Relaxed structures: Zn2InAl2

Films of Zn2InAl2 with (100) faces were cut to different thicknesses. Each has the bulk's composition, and bare surfaces. Indices refer to the conventional cell of the ordered crystal (I4/mmm). The in-plane lattice was held at the bulk's, and all atoms relaxed.

Zn2InAl2 (I4/mmm), relaxed in PBEsol (our DFT code):
{"group": "I4/mmm", "cell": {"a": 3.965, "c": 11.523}, "sites": [["Al", "4d", 0, 0.5, 0.25], ["In", "2a", 0, 0, 0], ["Zn", "4e", 0, 0, 0.3955]]}

Zn2InAl2 (I4/mmm), relaxed in BEEF-vdW (VASP):
{"group": "I4/mmm", "cell": {"a": 4.043, "c": 11.88}, "sites": [["Al", "4d", 0, 0.5, 0.25], ["In", "2a", 0, 0, 0], ["Zn", "4e", 0, 0, 0.3946]]}

Zn2InAl2 (I4/mmm), relaxed in r2SCAN+SOC (our DFT code):
{"group": "I4/mmm", "cell": {"a": 3.981, "c": 11.55}, "sites": [["Al", "4d", 0, 0.5, 0.25], ["In", "2a", 0, 0, 0], ["Zn", "4e", 0, 0, 0.3952]]}

The (100) surface of Zn2InAl2 (I4/mmm), 4.0 Å film, relaxed in r2SCAN (our DFT code):
10
Lattice="11.5525 0 0 0 3.9816 0 0 0 14.9809" pbc="T T F"
Zn 1.239 1.991 6.318
Zn 10.314 1.991 6.318
Al 2.83 0 6.627
Al 8.723 0 6.627
In 5.776 1.991 7.099
In 0 0 7.881
Al 2.947 1.991 8.354
Al 8.606 1.991 8.354
Zn 4.538 0 8.663
Zn 7.015 0 8.663

The (100) surface of Zn2InAl2 (I4/mmm), 4.0 Å film, relaxed in PBEsol (our DFT code):
10
Lattice="11.5221 0 0 0 3.9652 0 0 0 14.9809" pbc="T T F"
Zn 1.239 1.983 6.257
Zn 10.283 1.983 6.257
Al 2.958 0 6.54
Al 8.564 0 6.54
In 5.761 1.983 6.938
In 0 0 8.043
Al 2.803 1.983 8.44
Al 8.719 1.983 8.44
Zn 4.522 0 8.723
Zn 7 0 8.723

The (100) surface of Zn2InAl2 (I4/mmm), 4.0 Å film, relaxed in BEEF-vdW (VASP):
10
Lattice="11.8802 0 0 0 4.0426 0 0 0 14.9809" pbc="T T F"
Zn 1.258 2.021 6.253
Zn 10.622 2.021 6.253
In 5.94 2.021 6.544
Al 2.98 0 6.58
Al 8.9 0 6.58
In 0 0 8.437
Al 2.96 2.021 8.401
Al 8.92 2.021 8.401
Zn 4.682 0 8.728
Zn 7.198 0 8.728

The (100) surface of Zn2InAl2 (I4/mmm), 4.0 Å film, relaxed in r2SCAN+SOC (our DFT code):
10
Lattice="11.5496 0 0 0 3.9808 0 0 0 14.9809" pbc="T T F"
Zn 1.239 1.99 6.317
Zn 10.311 1.99 6.317
Al 2.829 0 6.625
Al 8.72 0 6.625
In 5.775 1.99 7.104
In 0 0 7.877
Al 2.945 1.99 8.355
Al 8.604 1.99 8.355
Zn 4.536 0 8.664
Zn 7.013 0 8.664

The (100) surface of Zn2InAl2 (I4/mmm), 5.9 Å film, relaxed in r2SCAN (our DFT code):
15
Lattice="11.5525 0 0 0 3.9816 0 0 0 16.9617" pbc="T T F"
In 5.776 1.991 6.549
Al 2.807 0 6.659
Al 8.746 0 6.659
Zn 1.195 1.991 6.661
Zn 10.357 1.991 6.661
In 0 0 8.481
Zn 4.606 0 8.481
Zn 6.946 0 8.481
Al 3.099 1.991 8.481
Al 8.454 1.991 8.481
Al 2.807 0 10.303
Al 8.746 0 10.303
Zn 1.195 1.991 10.3
Zn 10.357 1.991 10.3
In 5.776 1.991 10.413

The (100) surface of Zn2InAl2 (I4/mmm), 5.9 Å film, relaxed in PBEsol (our DFT code):
15
Lattice="11.5221 0 0 0 3.9652 0 0 0 16.9617" pbc="T T F"
Al 2.855 0 6.595
Al 8.667 0 6.595
Zn 1.193 1.983 6.614
In 5.761 1.983 6.577
Zn 10.329 1.983 6.614
In 0 0 8.481
Zn 4.585 0 8.481
Zn 6.937 0 8.481
Al 3.035 1.983 8.481
Al 8.487 1.983 8.481
Zn 1.193 1.983 10.348
Zn 10.329 1.983 10.348
Al 2.855 0 10.367
Al 8.667 0 10.367
In 5.761 1.983 10.385

The (100) surface of Zn2InAl2 (I4/mmm), 5.9 Å film, relaxed in BEEF-vdW (VASP):
15
Lattice="11.8802 0 0 0 4.0426 0 0 0 16.9617" pbc="T T F"
Zn 1.226 2.021 6.312
Zn 10.654 2.021 6.312
In 5.94 2.021 6.428
Al 2.836 0 6.676
Al 9.045 0 6.676
In 0 0 8.481
Zn 4.716 0 8.481
Zn 7.164 0 8.481
Al 3.033 2.021 8.481
Al 8.847 2.021 8.481
Al 2.836 0 10.286
Al 9.045 0 10.286
In 5.94 2.021 10.533
Zn 1.226 2.021 10.65
Zn 10.654 2.021 10.65

The (100) surface of Zn2InAl2 (I4/mmm), 5.9 Å film, relaxed in r2SCAN+SOC (our DFT code):
15
Lattice="11.5496 0 0 0 3.9808 0 0 0 16.9617" pbc="T T F"
In 5.775 1.99 6.554
Al 2.806 0 6.658
Al 8.744 0 6.658
Zn 1.195 1.99 6.663
Zn 10.355 1.99 6.663
In 0 0 8.481
Zn 4.605 0 8.481
Zn 6.945 0 8.481
Al 3.097 1.99 8.481
Al 8.452 1.99 8.481
Al 2.806 0 10.303
Al 8.744 0 10.303
Zn 1.195 1.99 10.299
Zn 10.355 1.99 10.299
In 5.775 1.99 10.408

The (100) surface of Zn2InAl2 (I4/mmm), 7.9 Å film, relaxed in r2SCAN (our DFT code):
20
Lattice="11.5525 0 0 0 3.9816 0 0 0 18.9426" pbc="T T F"
Zn 1.216 1.991 6.489
Zn 10.337 1.991 6.489
Al 2.925 0 6.566
Al 8.627 0 6.566
In 5.776 1.991 6.7
In 0 0 8.448
Al 2.954 1.991 8.475
Al 8.599 1.991 8.475
Zn 4.574 0 8.587
Zn 6.978 0 8.587
Zn 1.202 1.991 10.355
Zn 10.35 1.991 10.355
Al 2.823 0 10.468
Al 8.73 0 10.468
In 5.776 1.991 10.494
In 0 0 12.242
Al 2.851 1.991 12.377
Al 8.701 1.991 12.377
Zn 4.56 0 12.454
Zn 6.992 0 12.454

The (100) surface of Zn2InAl2 (I4/mmm), 7.9 Å film, relaxed in PBEsol (our DFT code):
20
Lattice="11.5221 0 0 0 3.9652 0 0 0 18.9426" pbc="T T F"
Al 2.94 0 6.541
Al 8.582 0 6.541
Zn 1.216 1.983 6.483
Zn 10.306 1.983 6.483
In 5.761 1.983 6.738
In 0 0 8.435
Al 2.935 1.983 8.468
Al 8.587 1.983 8.468
Zn 4.561 0 8.598
Zn 6.961 0 8.598
Zn 1.2 1.983 10.345
Zn 10.322 1.983 10.345
Al 2.826 0 10.475
Al 8.696 0 10.475
In 5.761 1.983 10.507
In 0 0 12.204
Al 2.821 1.983 12.402
Al 8.701 1.983 12.402
Zn 4.545 0 12.459
Zn 6.977 0 12.459

The (100) surface of Zn2InAl2 (I4/mmm), 7.9 Å film, relaxed in BEEF-vdW (VASP):
20
Lattice="11.8802 0 0 0 4.0426 0 0 0 18.9426" pbc="T T F"
Zn 1.251 2.021 6.245
Zn 10.629 2.021 6.245
In 5.94 2.021 6.543
Al 2.902 0 6.591
Al 8.979 0 6.591
In 0 0 8.429
Zn 4.696 0 8.523
Zn 7.184 0 8.523
Al 2.979 2.021 8.469
Al 8.901 2.021 8.469
Zn 1.244 2.021 10.419
Zn 10.636 2.021 10.419
Al 2.961 0 10.473
Al 8.919 0 10.473
In 5.94 2.021 10.514
In 0 0 12.399
Al 3.039 2.021 12.352
Al 8.842 2.021 12.352
Zn 4.689 0 12.698
Zn 7.191 0 12.698

The (100) surface of Zn2InAl2 (I4/mmm), 7.9 Å film, relaxed in r2SCAN+SOC (our DFT code):
20
Lattice="11.5496 0 0 0 3.9808 0 0 0 18.9426" pbc="T T F"
Zn 1.216 1.99 6.49
Zn 10.333 1.99 6.49
Al 2.927 0 6.565
Al 8.623 0 6.565
In 5.775 1.99 6.705
In 0 0 8.448
Al 2.953 1.99 8.473
Al 8.597 1.99 8.473
Zn 4.573 0 8.589
Zn 6.977 0 8.589
Zn 1.202 1.99 10.353
Zn 10.347 1.99 10.353
Al 2.822 0 10.469
Al 8.728 0 10.469
In 5.775 1.99 10.495
In 0 0 12.238
Al 2.848 1.99 12.378
Al 8.702 1.99 12.378
Zn 4.559 0 12.453
Zn 6.991 0 12.453

The (100) surface of Zn2InAl2 (I4/mmm), 9.9 Å film, relaxed in r2SCAN (our DFT code):
25
Lattice="11.5525 0 0 0 3.9816 0 0 0 20.9235" pbc="T T F"
Zn 1.217 1.991 6.434
Zn 10.335 1.991 6.434
Al 2.916 0 6.512
Al 8.637 0 6.512
In 5.776 1.991 6.606
In 0 0 8.411
Zn 4.565 0 8.526
Zn 6.987 0 8.526
Al 2.905 1.991 8.47
Al 8.648 1.991 8.47
Al 2.855 0 10.462
Al 8.698 0 10.462
Zn 1.201 1.991 10.462
In 5.776 1.991 10.462
Zn 10.352 1.991 10.462
Zn 4.565 0 12.398
Zn 6.987 0 12.398
In 0 0 12.513
Al 2.905 1.991 12.453
Al 8.648 1.991 12.453
In 5.776 1.991 14.318
Al 2.916 0 14.412
Al 8.637 0 14.412
Zn 1.217 1.991 14.49
Zn 10.335 1.991 14.49

The (100) surface of Zn2InAl2 (I4/mmm), 9.9 Å film, relaxed in PBEsol (our DFT code):
25
Lattice="11.5221 0 0 0 3.9652 0 0 0 20.9235" pbc="T T F"
Zn 1.215 1.983 6.429
Zn 10.307 1.983 6.429
Al 2.952 0 6.472
Al 8.57 0 6.472
In 5.761 1.983 6.635
In 0 0 8.439
Zn 4.551 0 8.54
Zn 6.971 0 8.54
Al 2.876 1.983 8.469
Al 8.646 1.983 8.469
Al 2.838 0 10.462
Al 8.684 0 10.462
Zn 1.194 1.983 10.462
In 5.761 1.983 10.462
Zn 10.328 1.983 10.462
Zn 4.551 0 12.383
Zn 6.971 0 12.383
In 0 0 12.485
Al 2.876 1.983 12.454
Al 8.646 1.983 12.454
In 5.761 1.983 14.289
Al 2.952 0 14.452
Al 8.57 0 14.452
Zn 1.215 1.983 14.495
Zn 10.307 1.983 14.495

The (100) surface of Zn2InAl2 (I4/mmm), 9.9 Å film, relaxed in BEEF-vdW (VASP):
25
Lattice="11.8802 0 0 0 4.0426 0 0 0 20.9235" pbc="T T F"
Zn 1.26 2.021 6.196
Zn 10.62 2.021 6.196
In 5.94 2.021 6.378
Al 2.958 0 6.476
Al 8.922 0 6.476
In 0 0 8.406
Al 2.946 2.021 8.44
Al 8.934 2.021 8.44
Zn 4.691 0 8.481
Zn 7.189 0 8.481
Al 2.95 0 10.462
Al 8.93 0 10.462
Zn 1.24 2.021 10.462
In 5.94 2.021 10.462
Zn 10.64 2.021 10.462
Zn 4.691 0 12.442
Zn 7.189 0 12.442
In 0 0 12.518
Al 2.946 2.021 12.484
Al 8.934 2.021 12.484
Al 2.958 0 14.448
Al 8.922 0 14.448
In 5.94 2.021 14.546
Zn 1.26 2.021 14.728
Zn 10.62 2.021 14.728

The (100) surface of Zn2InAl2 (I4/mmm), 9.9 Å film, relaxed in r2SCAN+SOC (our DFT code):
25
Lattice="11.5496 0 0 0 3.9808 0 0 0 20.9235" pbc="T T F"
Zn 1.216 1.99 6.436
Zn 10.333 1.99 6.436
Al 2.916 0 6.511
Al 8.634 0 6.511
In 5.775 1.99 6.611
In 0 0 8.411
Zn 4.564 0 8.527
Zn 6.985 0 8.527
Al 2.904 1.99 8.47
Al 8.646 1.99 8.47
Al 2.854 0 10.462
Al 8.695 0 10.462
Zn 1.2 1.99 10.462
In 5.775 1.99 10.462
Zn 10.35 1.99 10.462
Zn 4.564 0 12.396
Zn 6.985 0 12.396
In 0 0 12.513
Al 2.904 1.99 12.453
Al 8.646 1.99 12.453
In 5.775 1.99 14.312
Al 2.916 0 14.412
Al 8.634 0 14.412
Zn 1.216 1.99 14.488
Zn 10.333 1.99 14.488
